Relaxed structures from a DFT study of interstitial B in SiC (F-43m)

They can include metastable forms and reference structures, such as a clean host or a free molecule. Learned potentials proposed many of the starting structures, and made any amorphous part.

A periodic cell (BC36Si36, charge +3), relaxed in HSE06:
73
Lattice="0 -4.3567 8.7134 8.7134 0 4.3567 -4.3567 8.7134 0" pbc="T T T"
C 1.104 1.077 1.062
C -1.097 3.28 1.063
Si 0.006 2.179 2.146
Si 2.179 0.008 2.189
Si -2.176 4.355 2.174
Si 2.152 4.353 2.175
Si 0.006 6.53 2.199
C -1.072 1.079 3.239
C 1.091 -1.087 3.263
C 3.268 1.088 3.264
C 1.07 3.254 3.272
C -1.099 5.428 3.283
C 3.242 5.429 3.274
C 1.089 7.621 3.27
Si 0.013 -0.003 4.348
Si 2.194 2.179 4.344
Si 4.358 0.001 4.354
Si 8.711 -0.001 4.355
Si 6.542 2.155 4.358
Si 4.352 4.346 4.357
Si 0.002 4.358 4.353
Si 2.158 6.529 4.361
Si -2.172 6.552 4.352
C 3.275 -1.088 5.447
C 1.114 1.079 5.435
C 5.451 1.083 5.441
C 3.266 3.266 5.44
C -3.273 5.46 5.432
C 3.282 7.606 5.427
C -1.169 3.185 5.521
C 1.071 5.428 5.461
C 5.433 5.434 5.455
Si 0.005 -2.177 6.534
Si 4.365 -2.158 6.539
Si 2.204 -0.003 6.537
Si 6.543 -0.006 6.513
B -2.189 2.177 6.53
Si 0.128 2.178 6.531
Si 4.356 2.175 6.514
Si 2.194 4.36 6.532
Si -2.173 4.485 6.533
Si 4.354 6.535 6.547
C -1.167 1.168 7.543
C -3.184 3.181 7.537
C 1.078 -1.067 7.613
C 5.466 -1.071 7.636
C 3.288 1.1 7.639
C 1.103 3.28 7.632
C 5.435 3.274 7.606
C 3.27 5.443 7.623
C -1.079 5.47 7.638
Si 6.541 2.177 8.58
Si 6.537 -2.193 8.707
Si 2.179 -2.149 8.716
Si -0.001 0.003 8.709
Si 4.358 0 8.709
Si 2.178 2.178 8.712
Si 0.004 4.362 8.721
Si 4.354 4.361 8.706
Si -2.175 2.178 8.84
C 5.443 -3.266 9.799
C 3.278 -1.066 9.815
C 7.637 -1.103 9.787
C 1.068 1.097 9.786
C -1.079 3.274 9.823
C 3.252 3.279 9.792
C 5.531 1.172 9.885
Si 4.349 -2.192 10.889
Si 6.538 -0.129 10.891
Si 4.226 2.177 10.893
Si 2.162 4.36 10.892
C 7.642 -3.287 11.967
C 5.44 -1.113 11.988

A periodic cell (BC36Si36, charge +2, net moment 1 μB), relaxed in HSE06:
73
Lattice="0 -4.3567 8.7134 8.7134 0 4.3567 -4.3567 8.7134 0" pbc="T T T"
C 1.074 1.085 1.114
C -1.087 3.249 1.13
Si 2.21 0.013 2.173
Si 0.018 2.186 2.211
Si -2.164 4.388 2.179
Si 2.187 4.357 2.185
Si 0.018 6.548 2.187
C 1.123 -1.098 3.248
C 3.28 1.096 3.275
C 1.095 3.265 3.292
C 3.301 5.439 3.253
C -1.074 5.456 3.27
C 1.109 7.634 3.27
C -1.153 1.029 3.362
Si 2.196 6.539 4.345
Si 0.192 0.008 4.362
Si 4.365 0 4.356
Si 2.214 2.195 4.367
Si 6.547 2.166 4.384
Si -2.175 2.37 4.365
Si 0.024 4.389 4.362
Si 4.358 4.368 4.383
Si -2.15 6.539 4.36
C 3.274 -1.083 5.448
C -3.282 5.489 5.443
C 1.111 5.455 5.44
C 3.277 7.632 5.436
C 1.133 1.113 5.472
C 5.445 1.09 5.456
C -1.075 3.322 5.47
C 3.278 3.279 5.46
C 5.454 5.458 5.451
Si 0.012 -2.142 6.548
Si 6.504 -0.036 6.493
Si 0 2.184 6.544
Si 4.357 2.182 6.537
Si 2.179 4.362 6.536
Si -0.012 6.519 6.518
Si 4.359 6.543 6.527
Si 2.208 0.006 6.551
Si -2.183 4.402 6.554
C 1.089 -1.067 7.634
C 5.428 -1.108 7.606
C 3.279 1.1 7.635
C -3.246 3.274 7.623
C 1.094 3.271 7.627
C 5.432 3.308 7.612
C -1.094 5.456 7.64
C 3.272 5.458 7.617
C -1.065 1.104 7.682
Si 0.003 -4.343 8.705
Si 2.173 -2.177 8.729
Si 6.503 -2.218 8.679
Si 4.319 -0.034 8.686
Si -2.167 2.204 8.746
Si 2.181 2.183 8.723
Si 0.006 4.361 8.715
Si 4.349 4.39 8.721
Si 0.022 0 8.763
B 6.912 0.376 9.094
C 7.565 -0.991 9.743
C 5.54 1.028 9.745
C 5.458 -3.269 9.807
C 3.271 -1.093 9.812
C 1.106 1.094 9.821
C -1.071 3.279 9.811
C 3.302 3.256 9.798
Si 4.362 -2.187 10.892
Si 4.384 2.193 10.905
Si 2.197 4.354 10.891
Si 6.542 0.005 11.087
C 7.628 -3.238 11.965
C 5.436 -1.107 12.02

A periodic cell (BC36Si36, charge +1), relaxed in HSE06:
73
Lattice="0 -4.3567 8.7134 8.7134 0 4.3567 -4.3567 8.7134 0" pbc="T T T"
C 1.069 1.088 1.117
C -1.086 3.248 1.131
Si 2.202 0.014 2.175
Si 0.005 2.178 2.226
Si -2.165 4.383 2.181
Si 2.194 4.354 2.187
Si 0.019 6.549 2.184
C 1.114 -1.093 3.254
C -1.157 1.025 3.33
C 3.28 1.097 3.268
C 1.098 3.268 3.295
C 3.304 5.441 3.251
C -1.075 5.459 3.266
C 1.11 7.634 3.268
Si 2.199 6.536 4.344
Si 0.171 0.023 4.378
Si 4.359 -0.001 4.353
Si 2.219 2.195 4.37
Si 6.546 2.168 4.383
Si -2.162 2.351 4.379
Si 0.022 4.393 4.363
Si 4.363 4.367 4.378
Si -2.159 6.539 4.36
C 3.274 -1.091 5.446
C 5.437 1.086 5.447
C -3.289 5.488 5.444
C 1.115 5.453 5.438
C 3.273 7.629 5.431
C 1.152 1.112 5.47
C -1.078 3.343 5.468
C 3.286 3.279 5.459
C 5.451 5.457 5.454
Si 0 -2.128 6.538
Si 2.209 0.005 6.546
Si 6.506 -0.03 6.498
Si -0.031 2.154 6.513
Si 4.359 2.175 6.539
Si 2.174 4.352 6.536
Si -0.008 6.516 6.521
Si 4.353 6.544 6.528
Si -2.185 4.408 6.552
C 1.091 -1.065 7.638
C 5.429 -1.111 7.604
C 3.276 1.093 7.631
C -3.246 3.277 7.628
C 1.08 3.259 7.618
C 5.437 3.3 7.616
C 3.268 5.449 7.607
C -1.097 5.457 7.642
C -1.064 1.102 7.705
Si 0.003 -4.341 8.708
Si 2.171 -2.179 8.733
Si 6.51 -2.217 8.681
Si 4.328 -0.029 8.689
Si 2.181 2.184 8.714
Si 0.002 4.356 8.709
Si 4.347 4.386 8.718
Si 0.023 0.001 8.771
Si -2.167 2.202 8.752
B 7.001 0.466 9.186
C 7.562 -1.025 9.74
C 5.508 1.023 9.742
C 5.448 -3.273 9.798
C 3.27 -1.096 9.808
C 1.114 1.094 9.824
C -1.074 3.28 9.815
C 3.301 3.256 9.8
Si 4.364 -2.184 10.886
Si 4.399 2.185 10.893
Si 2.195 4.359 10.884
Si 6.559 0.022 11.07
C 7.627 -3.239 11.965
C 5.444 -1.102 12.011

A periodic cell (BC36Si36, net moment 1 μB), relaxed in HSE06:
73
Lattice="0 -4.3567 8.7134 8.7134 0 4.3567 -4.3567 8.7134 0" pbc="T T T"
C 1.069 1.089 1.118
C -1.086 3.252 1.127
Si 2.199 0.012 2.181
Si -0.002 2.183 2.232
Si -2.167 4.38 2.184
Si 2.198 4.356 2.191
Si 0.015 6.55 2.186
C 1.107 -1.088 3.26
C -1.162 1.022 3.33
C 3.28 1.096 3.268
C 1.102 3.268 3.29
C 3.306 5.443 3.254
C -1.077 5.457 3.267
C 1.107 7.632 3.268
Si 2.198 6.539 4.342
Si 0.165 0.029 4.38
Si 4.358 -0.002 4.351
Si 2.221 2.201 4.364
Si 6.546 2.172 4.378
Si -2.148 2.357 4.369
Si 0.022 4.387 4.357
Si 4.365 4.366 4.374
Si -2.162 6.539 4.355
C 3.271 -1.091 5.442
C 5.437 1.087 5.449
C -3.289 5.487 5.445
C 1.112 5.452 5.438
C 3.273 7.625 5.435
C 1.157 1.113 5.47
C -1.072 3.343 5.47
C 3.288 3.279 5.457
C 5.452 5.462 5.453
Si -0.007 -2.123 6.545
Si 6.503 -0.034 6.501
Si -0.028 2.157 6.517
Si 4.361 2.183 6.544
Si 2.178 4.35 6.536
Si -0.012 6.519 6.522
Si 4.353 6.546 6.537
Si 2.212 0.001 6.553
Si -2.184 4.402 6.557
C 1.095 -1.07 7.637
C 5.424 -1.113 7.603
C 3.279 1.095 7.628
C -3.25 3.277 7.627
C 1.085 3.258 7.616
C 5.44 3.299 7.62
C 3.266 5.449 7.609
C -1.097 5.455 7.642
C -1.059 1.11 7.706
Si -0.001 -4.345 8.708
Si 2.174 -2.175 8.729
Si 6.506 -2.213 8.678
Si 4.322 -0.035 8.683
Si -2.167 2.208 8.745
Si 2.185 2.184 8.71
Si 0 4.351 8.704
Si 4.346 4.383 8.713
Si 0.023 -0.001 8.759
B 6.989 0.458 9.18
C 7.559 -1.024 9.736
C 5.51 1.02 9.736
C 5.447 -3.276 9.8
C 3.271 -1.099 9.813
C 1.113 1.094 9.825
C -1.077 3.283 9.816
C 3.3 3.256 9.799
Si 4.367 -2.181 10.894
Si 4.404 2.182 10.891
Si 2.197 4.356 10.891
Si 6.574 0.014 11.079
C 7.627 -3.242 11.969
C 5.447 -1.099 12.01

A periodic cell (BC36Si36, charge -1), relaxed in HSE06:
73
Lattice="0 -4.3567 8.7134 8.7134 0 4.3567 -4.3567 8.7134 0" pbc="T T T"
C 1.141 1.152 1.058
C -1.081 3.272 1.096
Si 2.167 0.022 2.154
Si 0.008 2.166 2.164
Si 2.176 4.329 2.179
Si -2.175 4.352 2.188
Si -0.018 6.531 2.18
C 1.09 -1.078 3.255
C -1.09 1.09 3.268
C 3.259 1.097 3.266
C 1.073 3.254 3.27
C -1.09 5.437 3.266
C 3.251 5.384 3.285
C 1.038 7.6 3.28
Si 3.735 8.074 4.038
Si -2.171 6.546 4.339
Si 0 0 4.362
Si 4.341 0 4.353
Si -2.182 2.183 4.378
Si 2.172 2.184 4.355
Si 6.557 2.178 4.38
Si -0.036 4.324 4.367
Si 4.361 4.333 4.365
Si 2.081 6.427 4.358
C 1.084 1.104 5.444
C 5.453 1.076 5.449
C -3.257 5.461 5.406
C 3.268 -1.086 5.453
C -1.126 3.276 5.475
C 3.269 3.259 5.46
C 1.039 5.384 5.468
C 5.438 5.446 5.458
C 3.127 7.472 5.585
Si 2.191 0.033 6.533
Si -0.02 2.19 6.542
Si 4.366 2.177 6.546
Si 0.098 -2.185 6.577
Si 4.374 -2.172 6.552
Si 6.512 -0.01 6.584
Si 2.171 4.338 6.557
Si -2.2 4.455 6.59
Si 4.349 6.502 6.584
C 1.121 -1.008 7.626
C -1.108 1.105 7.637
C 3.286 1.093 7.629
C 1.083 3.251 7.637
C 5.454 3.262 7.625
C -1.021 5.472 7.641
C 5.442 -1.088 7.663
C -3.256 3.326 7.662
C 3.258 5.421 7.653
B 0.686 -3.639 8.295
Si 6.549 -2.183 8.748
Si 2.213 -2.137 8.681
Si 0.005 0.022 8.715
Si 4.363 0.013 8.739
Si -2.182 2.193 8.737
Si 2.18 2.167 8.706
Si 4.362 4.348 8.711
Si 0.021 4.364 8.724
C 5.469 -3.283 9.84
C 3.296 -1.068 9.81
C 7.649 -1.096 9.828
C 1.092 1.091 9.816
C 5.447 1.099 9.828
C -1.091 3.276 9.804
C 3.271 3.254 9.769
Si 4.366 -2.179 10.898
Si 6.544 -0.002 10.904
Si 4.306 2.188 10.915
Si 2.21 4.292 10.922
C 7.695 -3.257 12.015
C 5.469 -1.108 11.994

A periodic cell (BC36Si36, net moment 1 μB), relaxed in HSE06:
73
Lattice="0 -4.3567 8.7134 8.7134 0 4.3567 -4.3567 8.7134 0" pbc="T T T"
C 1.137 1.144 1.045
C -1.08 3.27 1.091
Si 2.166 0.019 2.151
Si 0.008 2.164 2.159
Si 2.172 4.339 2.179
Si -2.173 4.352 2.186
Si -0.01 6.529 2.176
C 1.085 -1.079 3.252
C -1.088 1.086 3.266
C 3.258 1.093 3.264
C 1.075 3.254 3.268
C -1.085 5.44 3.264
C 3.257 5.414 3.286
C 1.069 7.606 3.281
Si 3.767 8.114 4.109
Si -2.169 6.548 4.336
Si 0.001 -0.001 4.365
Si 4.344 0.003 4.355
Si -2.177 2.184 4.374
Si 2.17 2.18 4.355
Si 6.551 2.176 4.387
Si -0.04 4.32 4.366
Si 4.363 4.337 4.369
Si 2.065 6.411 4.374
C 3.27 -1.085 5.449
C 1.083 1.104 5.444
C -3.255 5.461 5.401
C 5.451 1.077 5.45
C -1.129 3.275 5.479
C 3.267 3.261 5.455
C 1.033 5.377 5.472
C 5.438 5.445 5.459
C 3.111 7.46 5.588
Si 2.19 0.035 6.53
Si -0.018 2.187 6.543
Si 4.363 2.18 6.543
Si 0.104 -2.189 6.571
Si 4.368 -2.173 6.552
Si 6.5 -0.002 6.589
Si 2.17 4.333 6.557
Si -2.201 4.458 6.58
Si 4.352 6.491 6.59
C 1.117 -1.009 7.625
C -1.112 1.107 7.639
C 3.288 1.096 7.63
C 1.085 3.25 7.639
C 5.453 3.262 7.626
C -1.022 5.469 7.642
C 5.438 -1.089 7.665
C -3.289 3.329 7.669
C 3.254 5.417 7.656
B 0.708 -3.626 8.258
Si 6.549 -2.18 8.747
Si 2.217 -2.132 8.685
Si 0.004 0.024 8.714
Si 4.361 0.013 8.738
Si -2.182 2.189 8.745
Si 2.179 2.163 8.708
Si 0.019 4.361 8.72
Si 4.367 4.35 8.713
C 5.461 -3.275 9.835
C 3.295 -1.062 9.817
C 7.649 -1.101 9.833
C 1.092 1.091 9.815
C 5.458 1.093 9.824
C -1.089 3.277 9.804
C 3.273 3.254 9.788
Si 4.36 -2.176 10.902
Si 6.549 -0.007 10.907
Si 4.327 2.163 10.882
Si 2.185 4.315 10.885
C 7.696 -3.289 12.021
C 5.467 -1.109 11.995

A periodic cell (BC36Si36, charge +3), relaxed in DD-RSH-CAM:
73
Lattice="0 -4.3567 8.7134 8.7134 0 4.3567 -4.3567 8.7134 0" pbc="T T T"
C 1.104 1.077 1.062
C -1.097 3.28 1.063
Si 0.006 2.179 2.146
Si 2.179 0.008 2.189
Si -2.176 4.355 2.174
Si 2.152 4.353 2.175
Si 0.006 6.53 2.199
C -1.072 1.079 3.239
C 1.091 -1.087 3.263
C 3.268 1.088 3.264
C 1.07 3.254 3.272
C -1.099 5.428 3.283
C 3.242 5.429 3.274
C 1.089 7.621 3.27
Si 0.013 -0.003 4.348
Si 2.194 2.179 4.344
Si 4.358 0.001 4.354
Si 8.711 -0.001 4.355
Si 6.542 2.155 4.358
Si 4.352 4.346 4.357
Si 0.002 4.358 4.353
Si 2.158 6.529 4.361
Si -2.172 6.552 4.352
C 3.275 -1.088 5.447
C 1.114 1.079 5.435
C 5.451 1.083 5.441
C 3.266 3.266 5.44
C -3.273 5.46 5.432
C 3.282 7.606 5.427
C -1.169 3.185 5.521
C 1.071 5.428 5.461
C 5.433 5.434 5.455
Si 0.005 -2.177 6.534
Si 4.365 -2.158 6.539
Si 2.204 -0.003 6.537
Si 6.543 -0.006 6.513
B -2.189 2.177 6.53
Si 0.128 2.178 6.531
Si 4.356 2.175 6.514
Si 2.194 4.36 6.532
Si -2.173 4.485 6.533
Si 4.354 6.535 6.547
C -1.167 1.168 7.543
C -3.184 3.181 7.537
C 1.078 -1.067 7.613
C 5.466 -1.071 7.636
C 3.288 1.1 7.639
C 1.103 3.28 7.632
C 5.435 3.274 7.606
C 3.27 5.443 7.623
C -1.079 5.47 7.638
Si 6.541 2.177 8.58
Si 6.537 -2.193 8.707
Si 2.179 -2.149 8.716
Si -0.001 0.003 8.709
Si 4.358 0 8.709
Si 2.178 2.178 8.712
Si 0.004 4.362 8.721
Si 4.354 4.361 8.706
Si -2.175 2.178 8.84
C 5.443 -3.266 9.799
C 3.278 -1.066 9.815
C 7.637 -1.103 9.787
C 1.068 1.097 9.786
C -1.079 3.274 9.823
C 3.252 3.279 9.792
C 5.531 1.172 9.885
Si 4.349 -2.192 10.889
Si 6.538 -0.129 10.891
Si 4.226 2.177 10.893
Si 2.162 4.36 10.892
C 7.642 -3.287 11.967
C 5.44 -1.113 11.988

A periodic cell (BC36Si36, charge +2, net moment 1 μB), relaxed in DD-RSH-CAM:
73
Lattice="0 -4.3567 8.7134 8.7134 0 4.3567 -4.3567 8.7134 0" pbc="T T T"
C 1.075 1.084 1.114
C -1.088 3.249 1.13
Si 2.211 0.013 2.172
Si 0.019 2.187 2.21
Si -2.164 4.388 2.179
Si 2.187 4.357 2.185
Si 0.018 6.548 2.187
C 1.124 -1.099 3.247
C 3.281 1.095 3.275
C 1.095 3.265 3.293
C 3.301 5.438 3.253
C -1.074 5.456 3.27
C 1.108 7.634 3.27
C -1.153 1.029 3.363
Si 2.196 6.54 4.345
Si 0.193 0.008 4.362
Si 4.365 0 4.356
Si 2.214 2.195 4.367
Si 6.547 2.166 4.385
Si -2.176 2.372 4.364
Si 0.024 4.389 4.362
Si 4.358 4.368 4.384
Si -2.15 6.54 4.361
C 3.274 -1.083 5.448
C -3.282 5.489 5.443
C 1.111 5.455 5.44
C 3.277 7.632 5.436
C 1.134 1.113 5.472
C 5.444 1.091 5.456
C -1.075 3.322 5.47
C 3.278 3.279 5.46
C 5.454 5.458 5.451
Si 0.013 -2.143 6.549
Si 6.504 -0.036 6.493
Si -0.001 2.183 6.543
Si 4.357 2.182 6.537
Si 2.179 4.362 6.536
Si -0.011 6.519 6.518
Si 4.359 6.543 6.527
Si 2.208 0.006 6.551
Si -2.183 4.403 6.553
C 1.089 -1.066 7.634
C 5.428 -1.108 7.607
C 3.28 1.101 7.635
C -3.245 3.274 7.623
C 1.094 3.271 7.627
C 5.431 3.31 7.611
C -1.094 5.456 7.641
C 3.272 5.458 7.617
C -1.066 1.103 7.682
Si 0.003 -4.343 8.706
Si 2.174 -2.177 8.729
Si 6.504 -2.218 8.679
Si 4.319 -0.034 8.686
Si -2.167 2.203 8.746
Si 2.181 2.183 8.722
Si 0.006 4.361 8.715
Si 4.349 4.391 8.722
Si 0.022 0 8.763
B 6.91 0.375 9.093
C 7.565 -0.991 9.744
C 5.54 1.028 9.745
C 5.458 -3.269 9.806
C 3.271 -1.093 9.812
C 1.106 1.094 9.821
C -1.071 3.279 9.81
C 3.302 3.256 9.797
Si 4.362 -2.187 10.891
Si 4.383 2.194 10.906
Si 2.197 4.354 10.891
Si 6.541 0.005 11.089
C 7.627 -3.238 11.965
C 5.435 -1.109 12.021

A periodic cell (BC36Si36, charge +1), relaxed in DD-RSH-CAM:
73
Lattice="0 -4.3567 8.7134 8.7134 0 4.3567 -4.3567 8.7134 0" pbc="T T T"
C 1.07 1.087 1.116
C -1.087 3.248 1.131
Si 2.203 0.014 2.173
Si 0.007 2.179 2.224
Si -2.165 4.384 2.18
Si 2.193 4.354 2.186
Si 0.019 6.548 2.183
C 1.116 -1.095 3.252
C -1.156 1.026 3.331
C 3.28 1.097 3.269
C 1.098 3.268 3.296
C 3.303 5.44 3.251
C -1.075 5.459 3.266
C 1.11 7.634 3.268
Si 2.198 6.536 4.345
Si 0.174 0.02 4.375
Si 4.359 -0.001 4.354
Si 2.219 2.194 4.37
Si 6.546 2.167 4.384
Si -2.164 2.353 4.377
Si 0.021 4.394 4.364
Si 4.362 4.367 4.379
Si -2.157 6.538 4.361
C 3.275 -1.091 5.446
C 5.437 1.086 5.448
C -3.288 5.488 5.443
C 1.114 5.453 5.438
C 3.273 7.63 5.431
C 1.151 1.111 5.469
C -1.079 3.342 5.468
C 3.284 3.278 5.46
C 5.45 5.457 5.453
Si 0.001 -2.129 6.539
Si 2.21 0.005 6.545
Si 6.507 -0.029 6.498
Si -0.032 2.154 6.513
Si 4.358 2.175 6.538
Si 2.174 4.353 6.536
Si -0.007 6.517 6.521
Si 4.353 6.544 6.527
Si -2.185 4.409 6.551
C 1.091 -1.065 7.638
C 5.43 -1.11 7.605
C 3.276 1.094 7.631
C -3.245 3.277 7.627
C 1.08 3.259 7.618
C 5.435 3.302 7.614
C 3.268 5.45 7.607
C -1.097 5.457 7.641
C -1.064 1.101 7.704
Si 0.003 -4.341 8.708
Si 2.172 -2.178 8.732
Si 6.511 -2.217 8.682
Si 4.329 -0.028 8.69
Si 2.181 2.184 8.715
Si 0.002 4.357 8.709
Si 4.347 4.388 8.718
Si 0.023 0.001 8.771
Si -2.167 2.201 8.752
B 7 0.465 9.185
C 7.563 -1.023 9.741
C 5.509 1.024 9.743
C 5.448 -3.272 9.798
C 3.27 -1.096 9.808
C 1.114 1.094 9.824
C -1.073 3.28 9.814
C 3.3 3.257 9.799
Si 4.363 -2.185 10.885
Si 4.397 2.186 10.894
Si 2.195 4.36 10.884
Si 6.556 0.019 11.072
C 7.627 -3.239 11.966
C 5.442 -1.104 12.014

A periodic cell (BC36Si36, charge -1), relaxed in DD-RSH-CAM:
73
Lattice="0 -4.3567 8.7134 8.7134 0 4.3567 -4.3567 8.7134 0" pbc="T T T"
C 1.141 1.152 1.058
C -1.081 3.272 1.096
Si 2.168 0.022 2.154
Si 0.008 2.167 2.164
Si 2.176 4.33 2.179
Si -2.175 4.352 2.188
Si -0.018 6.53 2.18
C 1.09 -1.078 3.255
C -1.089 1.089 3.268
C 3.259 1.097 3.266
C 1.073 3.254 3.27
C -1.089 5.437 3.266
C 3.251 5.385 3.285
C 1.039 7.6 3.28
Si 3.734 8.073 4.037
Si -2.171 6.546 4.339
Si 0 0.001 4.361
Si 4.341 0 4.352
Si -2.182 2.182 4.378
Si 2.172 2.184 4.355
Si 6.557 2.179 4.38
Si -0.036 4.324 4.367
Si 4.361 4.333 4.365
Si 2.08 6.425 4.359
C 1.085 1.104 5.444
C 5.453 1.076 5.449
C -3.257 5.461 5.406
C 3.268 -1.086 5.453
C -1.127 3.276 5.475
C 3.269 3.259 5.461
C 1.038 5.383 5.469
C 5.438 5.445 5.458
C 3.127 7.471 5.585
Si 2.191 0.033 6.533
Si -0.02 2.19 6.542
Si 4.366 2.177 6.546
Si 0.098 -2.184 6.576
Si 4.373 -2.172 6.553
Si 6.512 -0.01 6.584
Si 2.171 4.338 6.558
Si -2.2 4.455 6.589
Si 4.349 6.502 6.584
C 1.121 -1.009 7.626
C -1.108 1.105 7.637
C 3.286 1.093 7.629
C 1.083 3.251 7.637
C 5.454 3.262 7.625
C -1.023 5.472 7.64
C 5.442 -1.088 7.663
C -3.257 3.326 7.663
C 3.258 5.421 7.653
B 0.687 -3.637 8.296
Si 6.549 -2.183 8.747
Si 2.216 -2.135 8.682
Si 0.005 0.022 8.715
Si 4.363 0.014 8.739
Si -2.182 2.193 8.737
Si 2.18 2.167 8.706
Si 4.362 4.349 8.71
Si 0.02 4.364 8.723
C 5.469 -3.283 9.839
C 3.296 -1.067 9.81
C 7.649 -1.096 9.828
C 1.092 1.091 9.817
C 5.447 1.099 9.827
C -1.091 3.276 9.804
C 3.271 3.254 9.769
Si 4.366 -2.178 10.899
Si 6.544 -0.002 10.904
Si 4.307 2.187 10.913
Si 2.208 4.293 10.92
C 7.695 -3.258 12.015
C 5.469 -1.108 11.993

A periodic cell (BC36Si36, net moment 1 μB), relaxed in DD-RSH-CAM:
73
Lattice="0 -4.3567 8.7134 8.7134 0 4.3567 -4.3567 8.7134 0" pbc="T T T"
C 1.07 1.088 1.118
C -1.087 3.252 1.127
Si 2.2 0.012 2.18
Si -0.001 2.183 2.23
Si -2.167 4.381 2.183
Si 2.198 4.356 2.19
Si 0.015 6.55 2.186
C 1.109 -1.09 3.258
C -1.161 1.023 3.332
C 3.28 1.096 3.268
C 1.101 3.267 3.29
C 3.305 5.442 3.254
C -1.076 5.457 3.267
C 1.107 7.632 3.268
Si 2.198 6.54 4.343
Si 0.168 0.026 4.377
Si 4.358 -0.002 4.351
Si 2.221 2.2 4.364
Si 6.546 2.171 4.379
Si -2.151 2.359 4.367
Si 0.021 4.387 4.357
Si 4.364 4.366 4.375
Si -2.161 6.539 4.356
C 3.271 -1.091 5.442
C -3.289 5.487 5.445
C 1.112 5.452 5.438
C 3.273 7.625 5.435
C 1.155 1.113 5.47
C 5.437 1.087 5.45
C -1.073 3.342 5.47
C 3.287 3.279 5.457
C 5.452 5.461 5.452
Si -0.006 -2.124 6.546
Si 6.504 -0.034 6.501
Si -0.028 2.157 6.517
Si 4.359 2.183 6.543
Si 2.178 4.351 6.536
Si -0.012 6.519 6.522
Si 4.353 6.545 6.536
Si 2.212 0.002 6.552
Si -2.183 4.403 6.557
C 1.095 -1.069 7.636
C 5.425 -1.112 7.604
C 3.279 1.095 7.628
C -3.249 3.277 7.627
C 1.084 3.258 7.616
C 5.438 3.301 7.618
C -1.096 5.455 7.642
C 3.266 5.451 7.609
C -1.059 1.109 7.705
Si -0.001 -4.345 8.708
Si 2.175 -2.175 8.729
Si 6.507 -2.213 8.679
Si 4.322 -0.034 8.683
Si -2.166 2.207 8.745
Si 2.185 2.184 8.71
Si 0.001 4.352 8.704
Si 4.345 4.385 8.713
Si 0.023 0 8.759
B 6.987 0.457 9.179
C 7.56 -1.023 9.737
C 5.511 1.021 9.737
C 5.447 -3.275 9.8
C 3.271 -1.099 9.813
C 1.113 1.094 9.824
C -1.076 3.282 9.815
C 3.299 3.256 9.798
Si 4.366 -2.181 10.894
Si 4.402 2.183 10.893
Si 2.197 4.357 10.892
Si 6.572 0.011 11.082
C 7.627 -3.242 11.97
C 5.445 -1.102 12.012

A periodic cell (BC36Si36, net moment 1 μB), relaxed in DD-RSH-CAM:
73
Lattice="0 -4.3567 8.7134 8.7134 0 4.3567 -4.3567 8.7134 0" pbc="T T T"
C 1.138 1.144 1.046
C -1.08 3.27 1.091
Si 2.167 0.019 2.151
Si 0.008 2.165 2.159
Si 2.172 4.339 2.179
Si -2.173 4.352 2.187
Si -0.01 6.528 2.177
C 1.085 -1.078 3.252
C -1.088 1.086 3.266
C 3.258 1.093 3.264
C 1.076 3.254 3.268
C -1.085 5.439 3.264
C 3.257 5.415 3.286
C 1.069 7.605 3.281
Si 3.767 8.113 4.108
Si -2.17 6.548 4.335
Si 0.001 0 4.364
Si 4.344 0.003 4.355
Si -2.177 2.183 4.374
Si 2.17 2.18 4.355
Si 6.551 2.177 4.387
Si -0.04 4.32 4.366
Si 4.363 4.337 4.37
Si 2.065 6.411 4.374
C 3.27 -1.086 5.449
C 1.083 1.103 5.444
C -3.255 5.461 5.401
C 5.45 1.077 5.45
C -1.129 3.274 5.479
C 3.267 3.261 5.455
C 1.032 5.377 5.473
C 5.438 5.445 5.46
C 3.11 7.46 5.588
Si 2.189 0.035 6.53
Si -0.018 2.186 6.543
Si 4.363 2.18 6.543
Si 0.103 -2.188 6.57
Si 4.368 -2.173 6.552
Si 6.499 -0.002 6.589
Si 2.17 4.333 6.557
Si -2.201 4.458 6.579
Si 4.352 6.491 6.59
C 1.117 -1.01 7.625
C -1.112 1.107 7.639
C 3.288 1.095 7.63
C 1.085 3.249 7.639
C 5.452 3.262 7.626
C -1.023 5.469 7.642
C 5.437 -1.089 7.665
C -3.289 3.329 7.669
C 3.254 5.417 7.656
B 0.711 -3.623 8.258
Si 6.549 -2.18 8.746
Si 2.219 -2.13 8.686
Si 0.004 0.024 8.714
Si 4.361 0.013 8.738
Si -2.182 2.189 8.745
Si 2.178 2.163 8.708
Si 0.019 4.361 8.72
Si 4.367 4.35 8.713
C 5.461 -3.275 9.835
C 3.296 -1.062 9.817
C 7.649 -1.101 9.833
C 1.092 1.091 9.815
C 5.458 1.093 9.824
C -1.089 3.276 9.804
C 3.272 3.254 9.787
Si 4.361 -2.176 10.903
Si 6.549 -0.007 10.907
Si 4.327 2.163 10.882
Si 2.184 4.315 10.884
C 7.696 -3.289 12.022
C 5.467 -1.109 11.995
